CrNbC2 (Pmm2)

CrNbC2 was built from WMoC2 (Pmm2) by replacing Mo by Nb, then replacing W by Cr.

r2SCAN: meta-GGA DFT (our DFT code), gave the structure
HSE06: hybrid DFT (our DFT code), relaxed for itself
PBEsol: plane-wave DFT (our DFT code), relaxed for itself

Computing times, on virtual CPUs of a shared AMD EPYC server
Method | k-points | One run
r2SCAN (our DFT code) | 14×14×8 | 72 s on 1 CPU
r2SCAN (VASP) | 14×14×8 | not given
PBEsol (our DFT code) | 14×14×8 | 38 s on 1 CPU
r2SCAN+rVV10 (our DFT code) | 14×14×8 | 42 s on 1 CPU
MS-PBEl (VASP) | 14×14×8 | not given
HSE06 (our DFT code) | 11×11×7 | 57 s on 2 CPUs
RPA@r2SCAN (VASP) | n/a | not given
One run is the wall time to compute the 4-atom cell from scratch, at fixed geometry with those k-points, plus any analysis of its bands, orbitals and charges, which differs between methods. The RPA's time for a cell covers about twenty starts of its program, on the primitive cell and several k-meshes, which count as one run.

The properties listed below are for a state with no moment on Cr. The formation energy's elemental references include diamond-cubic C. HSE06 tends to make a metal's bands too wide and its moments too large, so a GGA is often nearer to measurement. The density of states is a broadened average over interpolated bands, and can be 20% or more from the value at the Fermi level itself.

Property | Method and value
Formation energy (eV/atom) | r2SCAN gives 0.032, HSE06 gives 0.292, PBEsol gives −0.037
Volume per atom (Å³) | r2SCAN gives 9.94, HSE06 gives 9.70, PBEsol gives 9.73
Bulk modulus (GPa) | HSE06 gives 324, PBEsol gives 308
Density of states at E_F (states/eV per atom) | r2SCAN gives 0.76, HSE06 gives 0.51, PBEsol gives 0.78
Shear modulus (GPa) | HSE06 gives 116, PBEsol gives 131
Debye temperature from elasticity (K) | HSE06 gives 628, PBEsol gives 666

It has no band gap in r2SCAN, and the states at the Fermi level are mainly Cr d and Nb d. It has none in HSE06 either.

At 0 K, r2SCAN finds no imaginary vibration at the zone centre. In r2SCAN it is unstable against its elements. The RPA's numerical error is about 5 meV per atom in a crystal with a clear gap and 15 in one without, or at times three times that, so it doesn't resolve smaller differences. Its formation energies count from magnetic elements whose own energies can be 0.1 to 0.2 eV per atom off. In RPA@r2SCAN (VASP), at the r2SCAN geometry, this crystal's formation energy from the elements is −0.009 eV/atom.

The crystal is orthorhombic (Pmm2). Its primitive cell in JSON:
{"lattice_angstrom": [[2.7571, 0.0, 0.0], [0.0, 2.9089, 0.0], [0.0, 0.0, 4.9586]], "species": ["C", "C", "Nb", "Cr"], "fractional": [[0.5, 0.0, 0.3085], [0.5, 0.5, 0.8566], [0.0, 0.5, 0.4983], [0.0, 0.0, 0.0011]]}